Relaxed structures: BaZnGa2Al

In BaZnGa2Al, every Zn atom was replaced by Mg, Cd, Au or Hg. Each began in the structure of BaZnGa2Al, and the atoms and the lattice relaxed within its symmetry.

BaZnGa2Al (I-4m2), relaxed in optPBE-vdW (VASP):
{"group": "I-4m2", "cell": {"a": 4.517, "c": 11.235}, "sites": [["Al", "2d", 0, 0.5, 0.75], ["Ba", "2a", 0, 0, 0], ["Ga", "4e", 0, 0, 0.3802], ["Zn", "2c", 0, 0.5, 0.25]]}

BaMgGa2Al (I-4m2), relaxed in PBEsol (our DFT code):
{"group": "I-4m2", "cell": {"a": 4.509, "c": 11.402}, "sites": [["Al", "2d", 0, 0.5, 0.75], ["Ba", "2a", 0, 0, 0], ["Ga", "4e", 0, 0, 0.3864], ["Mg", "2c", 0, 0.5, 0.25]]}

BaMgGa2Al (I-4m2), relaxed in LDA (GPAW):
{"group": "I-4m2", "cell": {"a": 4.475, "c": 11.293}, "sites": [["Al", "2d", 0, 0.5, 0.75], ["Ba", "2a", 0, 0, 0], ["Ga", "4e", 0, 0, 0.3861], ["Mg", "2c", 0, 0.5, 0.25]]}

BaMgGa2Al (I-4m2), relaxed in optPBE-vdW (VASP):
{"group": "I-4m2", "cell": {"a": 4.574, "c": 11.678}, "sites": [["Al", "2d", 0, 0.5, 0.75], ["Ba", "2a", 0, 0, 0], ["Ga", "4e", 0, 0, 0.3849], ["Mg", "2c", 0, 0.5, 0.25]]}

BaMgGa2Al (I-4m2), relaxed in HSE06 (our DFT code):
{"group": "I-4m2", "cell": {"a": 4.553, "c": 11.57}, "sites": [["Al", "2d", 0, 0.5, 0.75], ["Ba", "2a", 0, 0, 0], ["Ga", "4e", 0, 0, 0.3861], ["Mg", "2c", 0, 0.5, 0.25]]}

BaCdGa2Al (I-4m2), relaxed in PBEsol (our DFT code):
{"group": "I-4m2", "cell": {"a": 4.503, "c": 11.284}, "sites": [["Al", "2d", 0, 0.5, 0.75], ["Ba", "2a", 0, 0, 0], ["Cd", "2c", 0, 0.5, 0.25], ["Ga", "4e", 0, 0, 0.3859]]}

BaCdGa2Al (I-4m2), relaxed in LDA (GPAW):
{"group": "I-4m2", "cell": {"a": 4.459, "c": 11.173}, "sites": [["Al", "2d", 0, 0.5, 0.75], ["Ba", "2a", 0, 0, 0], ["Cd", "2c", 0, 0.5, 0.25], ["Ga", "4e", 0, 0, 0.3853]]}

BaCdGa2Al (I-4m2), relaxed in optPBE-vdW (VASP):
{"group": "I-4m2", "cell": {"a": 4.616, "c": 11.523}, "sites": [["Al", "2d", 0, 0.5, 0.75], ["Ba", "2a", 0, 0, 0], ["Cd", "2c", 0, 0.5, 0.25], ["Ga", "4e", 0, 0, 0.3854]]}

BaCdGa2Al (I-4m2), relaxed in HSE06 (our DFT code):
{"group": "I-4m2", "cell": {"a": 4.559, "c": 11.477}, "sites": [["Al", "2d", 0, 0.5, 0.75], ["Ba", "2a", 0, 0, 0], ["Cd", "2c", 0, 0.5, 0.25], ["Ga", "4e", 0, 0, 0.386]]}

BaAuGa2Al (I-4m2), relaxed in PBEsol (our DFT code):
{"group": "I-4m2", "cell": {"a": 4.404, "c": 11.219}, "sites": [["Al", "2d", 0, 0.5, 0.75], ["Au", "2c", 0, 0.5, 0.25], ["Ba", "2a", 0, 0, 0], ["Ga", "4e", 0, 0, 0.3814]]}

BaAuGa2Al (I-4m2), relaxed in LDA (GPAW):
{"group": "I-4m2", "cell": {"a": 4.377, "c": 11.141}, "sites": [["Al", "2d", 0, 0.5, 0.75], ["Au", "2c", 0, 0.5, 0.25], ["Ba", "2a", 0, 0, 0], ["Ga", "4e", 0, 0, 0.3817]]}

BaAuGa2Al (I-4m2), relaxed in optPBE-vdW (VASP):
{"group": "I-4m2", "cell": {"a": 4.527, "c": 11.384}, "sites": [["Al", "2d", 0, 0.5, 0.75], ["Au", "2c", 0, 0.5, 0.25], ["Ba", "2a", 0, 0, 0], ["Ga", "4e", 0, 0, 0.3799]]}

BaAuGa2Al (I-4m2), relaxed in HSE06 (our DFT code):
{"group": "I-4m2", "cell": {"a": 4.473, "c": 11.303}, "sites": [["Al", "2d", 0, 0.5, 0.75], ["Au", "2c", 0, 0.5, 0.25], ["Ba", "2a", 0, 0, 0], ["Ga", "4e", 0, 0, 0.3803]]}

BaHgGa2Al (I-4m2), relaxed in PBEsol (our DFT code):
{"group": "I-4m2", "cell": {"a": 4.505, "c": 11.255}, "sites": [["Al", "2d", 0, 0.5, 0.75], ["Ba", "2a", 0, 0, 0], ["Ga", "4e", 0, 0, 0.3857], ["Hg", "2c", 0, 0.5, 0.25]]}

BaHgGa2Al (I-4m2), relaxed in LDA (GPAW):
{"group": "I-4m2", "cell": {"a": 4.473, "c": 11.154}, "sites": [["Al", "2d", 0, 0.5, 0.75], ["Ba", "2a", 0, 0, 0], ["Ga", "4e", 0, 0, 0.3854], ["Hg", "2c", 0, 0.5, 0.25]]}

BaHgGa2Al (I-4m2), relaxed in optPBE-vdW (VASP):
{"group": "I-4m2", "cell": {"a": 4.666, "c": 11.372}, "sites": [["Al", "2d", 0, 0.5, 0.75], ["Ba", "2a", 0, 0, 0], ["Ga", "4e", 0, 0, 0.3842], ["Hg", "2c", 0, 0.5, 0.25]]}

BaHgGa2Al (I-4m2), relaxed in HSE06 (our DFT code):
{"group": "I-4m2", "cell": {"a": 4.564, "c": 11.391}, "sites": [["Al", "2d", 0, 0.5, 0.75], ["Ba", "2a", 0, 0, 0], ["Ga", "4e", 0, 0, 0.3853], ["Hg", "2c", 0, 0.5, 0.25]]}

BaHgGa2Al (I-4m2), held on the lattice of BaZnGa2Al, relaxed in r2SCAN (our DFT code):
{"group": "I-4m2", "cell": {"a": 4.453, "c": 11.146}, "sites": [["Al", "2d", 0, 0.5, 0.75], ["Ba", "2a", 0, 0, 0], ["Ga", "4e", 0, 0, 0.3859], ["Hg", "2c", 0, 0.5, 0.25]]}

BaHgGa2Al (I-4m2), held on the lattice of BaZnGa2Al, relaxed in PBEsol (our DFT code):
{"group": "I-4m2", "cell": {"a": 4.41, "c": 11.008}, "sites": [["Al", "2d", 0, 0.5, 0.75], ["Ba", "2a", 0, 0, 0], ["Ga", "4e", 0, 0, 0.3865], ["Hg", "2c", 0, 0.5, 0.25]]}

BaHgGa2Al (I-4m2), held on the lattice of BaZnGa2Al, relaxed in LDA (GPAW):
{"group": "I-4m2", "cell": {"a": 4.372, "c": 10.927}, "sites": [["Al", "2d", 0, 0.5, 0.75], ["Ba", "2a", 0, 0, 0], ["Ga", "4e", 0, 0, 0.3864], ["Hg", "2c", 0, 0.5, 0.25]]}

BaHgGa2Al (I-4m2), held on the lattice of BaZnGa2Al, relaxed in optPBE-vdW (VASP):
{"group": "I-4m2", "cell": {"a": 4.517, "c": 11.234}, "sites": [["Al", "2d", 0, 0.5, 0.75], ["Ba", "2a", 0, 0, 0], ["Ga", "4e", 0, 0, 0.3861], ["Hg", "2c", 0, 0.5, 0.25]]}

BaHgGa2Al (I-4m2), held on the lattice of BaZnGa2Al, relaxed in HSE06 (our DFT code):
{"group": "I-4m2", "cell": {"a": 4.47, "c": 11.201}, "sites": [["Al", "2d", 0, 0.5, 0.75], ["Ba", "2a", 0, 0, 0], ["Ga", "4e", 0, 0, 0.3861], ["Hg", "2c", 0, 0.5, 0.25]]}
